Relaxed structures: IrCo4

Films of IrCo4 with (100) faces were cut to different thicknesses. Each has the bulk's composition, and bare surfaces. Indices refer to the conventional cell of the ordered crystal (C2/m). On the cubic axes of the simpler crystal in which Co and Ir aren't told apart, (100) is of the type {211}. The in-plane lattice was held at the bulk's, and all atoms relaxed.

The (100) surface of IrCo4 (C2/m), 3.6 Å film, spin-polarized, relaxed in PBE (VASP):
5
Lattice="6.2326 0 0 0 2.5833 0 0 0 15.843" pbc="T T F"
Co 6.231 1.292 6.606
Co 4.271 0 7.243
Ir 2.146 1.292 7.921
Co 0.02 0 8.6
Co 4.293 1.292 9.237

The (100) surface of IrCo4 (C2/m), 7.3 Å film, spin-polarized, relaxed in PBE (VASP):
10
Lattice="6.2326 0 0 0 2.5833 0 0 0 19.489" pbc="T T F"
Co 6.184 1.292 6.635
Co 4.26 0 7.319
Ir 2.161 1.292 7.828
Co 0.039 0 8.667
Co 4.292 1.292 9.434
Co 2.145 0 10.055
Co 0.165 1.292 10.822
Ir 4.276 0 11.661
Co 2.177 1.292 12.17
Co 0.253 0 12.854

The (100) surface of IrCo4 (C2/m), 10.9 Å film, spin-polarized, relaxed in PBE (VASP):
15
Lattice="6.2326 0 0 0 2.5833 0 0 0 23.135" pbc="T T F"
Co 6.2 1.292 6.644
Co 4.266 0 7.281
Ir 2.165 1.292 7.838
Co 0.045 0 8.695
Co 4.297 1.292 9.358
Co 2.15 0 10.079
Co 0.169 1.292 10.861
Ir 4.291 0 11.568
Co 2.181 1.292 12.274
Co 0.2 0 13.056
Co 4.286 1.292 13.777
Co 2.305 0 14.441
Ir 0.186 1.292 15.297
Co 4.317 0 15.855
Co 2.383 1.292 16.491
